Relaxed structures: RuAl

In RuAl, a fraction x of the Al atoms was replaced by Si. Every composition used one cell of 8 atoms with 4 of these sites, and the atoms and the lattice relaxed.

Ru4Al3Si (Im-3m), relaxed in LDA (GPAW):
{"group": "Im-3m", "cell": {"a": 5.869}, "sites": [["Al", "6b", 0, 0, 0.5], ["Ru", "8c", 0.25, 0.25, 0.25], ["Si", "2a", 0, 0, 0]]}

Ru2AlSi (P4/mmm), relaxed in PBEsol (VASP):
{"group": "P4/mmm", "cell": {"a": 4.145, "c": 2.933}, "sites": [["Al", "1c", 0.5, 0.5, 0], ["Ru", "2e", 0, 0.5, 0.5], ["Si", "1a", 0, 0, 0]]}
